Crystal record: Mg6Zn4CdSi (Cmmm)

Mg6Zn4CdSi was built from Sc6Zn5Si (Cmmm) by replacing 20% of the Zn by Cd in an ordered pattern, then replacing Sc by Mg.

Structure relaxed by r2SCAN in a DFT program. Relaxed separately: the hybrid HSE06, PBEsol and the machine-learned potential PET-MAD-S 1.6.

Computing times, on virtual CPUs of a shared AMD EPYC server
Method | k-points | One run
r2SCAN | 8×8×5 | 83 s on 1 CPU
PBEsol | 8×8×5 | 54 s on 1 CPU
r2SCAN+SOC | 8×8×5 | 77 s on 4 CPUs
HSE06 | 8×8×5 | 42 s on 12 CPUs
PET-MAD-S 1.6 | n/a | under 1 s on 1 CPU
One run is the wall time to compute the 12-atom cell from scratch, at fixed geometry with those k-points, plus any analysis of its bands, orbitals and charges, which differs between methods.

A machine-learned potential finds that this structure, once disturbed, distorts and gains at least 13 meV per atom. r2SCAN: This metal's shear constants change too much with the k-mesh or smearing to give. HSE06 tends to make a metal's bands too wide and its moments too large, so a GGA is often nearer to measurement. The density of states is a broadened average over interpolated bands, and can be 20% or more from the value at the Fermi level itself.

Property | r2SCAN | HSE06 | PBEsol | PET-MAD-S 1.6
Formation energy (eV/atom) | −0.017 | −0.009 | −0.030 | −0.039
Volume per atom (Å³) | 18.09 | 18.66 | 17.94 | 17.91
Bulk modulus (GPa) | n/a | n/a | n/a | 54
Density of states within 0.4 eV of E_F (states/eV per atom) | 0.29 | 0.28 | 0.32 | n/a
Highest phonon at Γ (cm⁻¹) | n/a | n/a | 280 | 295

It has no band gap in r2SCAN. It has none in HSE06 either. With 10×10×7 k-points in place of 8×8×5, r2SCAN gives a density of states within 0.4 eV of E_F of 0.32 states/eV per atom.

At 0 K, PET-MAD-S 1.6 finds no imaginary vibration in a supercell of 24 atoms.

Orthorhombic, Cmmm (No. 65), with a = 4.502 Å, b = 13.562 Å, c = 7.109 Å
Si 2c (0, 1/2, 1/2)
Mg 4k (0, 0, 0.270), 8n (0, 0.3305, 0.248)
Cd 2b (0, 1/2, 0)
Zn 4i (0, 0.1597, 0), 4j (0, 0.1752, 1/2)